Relaxed structures: MoTe2

One point defect at a time was put into strained MoTe2: Te-on-Mo antisite; Te vacancy; Mo-on-Te antisite. The perfect cell has 24 atoms. Its lattice was held, and the atoms relaxed.

MoTe2 (P63/mmc), under -2% of biaxial strain in the (0001) plane, relaxed in rev-vdW-DF2 (VASP):
{"group": "P6_3/mmc", "cell": {"a": 3.463, "c": 14.212}, "sites": [["Mo", "2d", "1/3", "2/3", 0.75], ["Te", "4f", "1/3", "2/3", 0.1203]]}

MoTe2 (P63/mmc), under -2% of biaxial strain in the (0001) plane, relaxed in LDA (CP2K):
{"group": "P6_3/mmc", "cell": {"a": 3.463, "c": 14.017}, "sites": [["Mo", "2d", "1/3", "2/3", 0.75], ["Te", "4f", "1/3", "2/3", 0.1206]]}

A neutral Te-on-Mo antisite in MoTe2 (P63/mmc), under -2% of biaxial strain in the (0001) plane, 24-atom cell, relaxed in rev-vdW-DF2 (VASP):
{"group": "Amm2", "cell": {"a": 14.212, "b": 6.927, "c": 11.998}, "sites": [["Mo", "2a", 0, 0, 0.1701], ["Mo", "2a", 0, 0, 0.6661], ["Mo", "2b", 0.5, 0, 0.3562], ["Mo", "4d", 0, 0.2479, 0.4161], ["Mo", "4e", 0.5, 0.2031, 0.5878], ["Te", "2b", 0.5, 0, 0.7873], ["Te", "4c", 0.1286, 0, 0.8334], ["Te", "4c", 0.1318, 0, 0.3343], ["Te", "4c", 0.3353, 0, 0.6425], ["Te", "4c", 0.3841, 0, 0.1721], ["Te", "8f", 0.1281, 0.2466, 0.0836], ["Te", "8f", 0.3639, 0.246, 0.4269]]}

A neutral Te-on-Mo antisite in MoTe2 (P63/mmc), under -2% of biaxial strain in the (0001) plane, 24-atom cell, relaxed in LDA (CP2K):
{"group": "Amm2", "cell": {"a": 14.017, "b": 6.927, "c": 11.998}, "sites": [["Mo", "2a", 0, 0, 0.1702], ["Mo", "2a", 0, 0, 0.666], ["Mo", "2b", 0.5, 0, 0.3584], ["Mo", "4d", 0, 0.248, 0.4159], ["Mo", "4e", 0.5, 0.2013, 0.5877], ["Te", "2b", 0.5, 0, 0.7862], ["Te", "4c", 0.1284, 0, 0.8332], ["Te", "4c", 0.1316, 0, 0.3344], ["Te", "4c", 0.3341, 0, 0.6407], ["Te", "4c", 0.3851, 0, 0.1729], ["Te", "8f", 0.1278, 0.2463, 0.0835], ["Te", "8f", 0.3644, 0.2468, 0.4274]]}

A neutral Te vacancy in MoTe2 (P63/mmc), under -2% of biaxial strain in the (0001) plane, 24-atom cell, relaxed in rev-vdW-DF2 (VASP):
{"group": "P3m1", "cell": {"a": 6.927, "c": 14.212}, "sites": [["Mo", "1a", 0, 0, 0.2504], ["Mo", "1c", "2/3", "1/3", 0.7481], ["Mo", "3d", 0.0001, 0.5, 0.2514], ["Mo", "3d", 0.1565, 0.3129, 0.7493], ["Te", "1a", 0, 0, 0.885], ["Te", "1c", "2/3", "1/3", 0.1215], ["Te", "1c", "2/3", "1/3", 0.3809], ["Te", "3d", 0.0002, 0.5001, 0.6201], ["Te", "3d", 0.0063, 0.5031, 0.875], ["Te", "3d", 0.166, 0.332, 0.3808], ["Te", "3d", 0.1671, 0.3342, 0.1214]]}

A neutral Te vacancy in MoTe2 (P63/mmc), under -2% of biaxial strain in the (0001) plane, 24-atom cell, relaxed in LDA (CP2K):
{"group": "P3m1", "cell": {"a": 6.927, "c": 14.017}, "sites": [["Mo", "1a", 0, 0, 0.2504], ["Mo", "1c", "2/3", "1/3", 0.7482], ["Mo", "3d", 0.1562, 0.3124, 0.7493], ["Mo", "3d", 0.5, 0.0001, 0.2513], ["Te", "1a", 0, 0, 0.8851], ["Te", "1c", "2/3", "1/3", 0.1217], ["Te", "1c", "2/3", "1/3", 0.3808], ["Te", "3d", 0.0003, 0.5002, 0.6205], ["Te", "3d", 0.0065, 0.5032, 0.8749], ["Te", "3d", 0.1662, 0.3323, 0.3804], ["Te", "3d", 0.1671, 0.3342, 0.1216]]}

A neutral Mo-on-Te antisite in MoTe2 (P63/mmc), under -2% of biaxial strain in the (0001) plane, 24-atom cell, relaxed in rev-vdW-DF2 (VASP):
{"group": "P3m1", "cell": {"a": 6.927, "c": 14.212}, "sites": [["Mo", "1a", 0, 0, 0.2506], ["Mo", "1a", 0, 0, 0.6327], ["Mo", "1c", "2/3", "1/3", 0.7452], ["Mo", "3d", 0.1563, 0.3127, 0.7436], ["Mo", "3d", 0.5007, 0.0014, 0.2527], ["Te", "1a", 0, 0, 0.8872], ["Te", "1c", "2/3", "1/3", 0.1222], ["Te", "1c", "2/3", "1/3", 0.3826], ["Te", "3d", 0.0001, 0.5, 0.616], ["Te", "3d", 0.1652, 0.3304, 0.3815], ["Te", "3d", 0.1676, 0.3352, 0.1222], ["Te", "3d", 0.5007, 0.0015, 0.8772]]}

A neutral Mo-on-Te antisite in MoTe2 (P63/mmc), under -2% of biaxial strain in the (0001) plane, 24-atom cell, relaxed in LDA (CP2K):
{"group": "P3m1", "cell": {"a": 6.927, "c": 14.017}, "sites": [["Mo", "1a", 0, 0, 0.2502], ["Mo", "1a", 0, 0, 0.6343], ["Mo", "1c", "2/3", "1/3", 0.7451], ["Mo", "3d", 0.1557, 0.3113, 0.7436], ["Mo", "3d", 0.5008, 0.0015, 0.2526], ["Te", "1a", 0, 0, 0.888], ["Te", "1c", "2/3", "1/3", 0.1223], ["Te", "1c", "2/3", "1/3", 0.3823], ["Te", "3d", 0.0005, 0.5002, 0.6166], ["Te", "3d", 0.1651, 0.3303, 0.381], ["Te", "3d", 0.1677, 0.3354, 0.1223], ["Te", "3d", 0.5007, 0.0014, 0.8765]]}
